Computed properties of Co7IrGe8 (R3)

This crystal was derived from CoGe (P213) by replacing 12.5% of the Co by Ir in an ordered pattern.

Structure relaxed by r2SCAN in the program VASP. Also run on that structure: the hybrid HSE06 (VASP). Relaxed separately: PBEsol (VASP).

Computing times, on virtual CPUs of a shared Intel Xeon server
Method | k-points | One run
r2SCAN (VASP) | 7×7×7 | 7.9 min on 16 CPUs
PBEsol (VASP) | 7×7×7 | 2.4 min on 12 CPUs
HSE06 (VASP) | 6×6×6 | 5.4 h on 16 CPUs
One run is the wall time to compute the 16-atom cell from scratch, at fixed geometry with those k-points, plus any analysis of its bands, orbitals and charges, which differs between methods. HSE06 (VASP) takes its exact exchange from every second k-point along each axis.

The properties listed below are for a state with no moment on Co. HSE06 tends to make a metal's bands too wide and its moments too large, so a GGA is often nearer to measurement. The density of states is a broadened average over interpolated bands, and can be 20% or more from the value at the Fermi level itself.

The crystal is trigonal (R3). Its primitive cell in fractional coordinates:
a, b, c = 6.542, 6.542, 6.553 Å; α, β, γ = 90°, 59.95°, 60.11°
Ir 0.1147 0.0573 0.9427
Co 0.1154 0.5577 0.4423
Co 0.3873 0.5552 0.6673
Co 0.3862 0.0584 0.1751
Co 0.6098 0.3327 0.9454
Co 0.6197 0.8249 0.4387
Co 0.8879 0.0546 0.4448
Co 0.8833 0.5613 0.9416
Ge 0.4206 0.2103 0.7897
Ge 0.4119 0.7059 0.2941
Ge 0.0901 0.698 0.1166
Ge 0.0825 0.2109 0.6098
Ge 0.9047 0.8834 0.7932
Ge 0.9033 0.3902 0.3077
Ge 0.5813 0.2068 0.302
Ge 0.6011 0.6923 0.7891

Method | Formation energy (eV/atom) | Volume per atom (Å³) | Density of states within 0.4 eV of E_F (states/eV per atom)
r2SCAN | −0.070 | 12.41 | 0.56
HSE06 | n/a | n/a | 0.29
PBEsol | −0.288 | 12.30 | 0.59

It has no band gap in r2SCAN, and the states at the Fermi level are mainly Co d. It has none in HSE06 either.

At 0 K, the machine-learned potential SevenNet-0 finds no imaginary vibration at the zone centre. Its r2SCAN energy of mixing from CoGe and IrGe in the P213 structure is +3 meV/atom.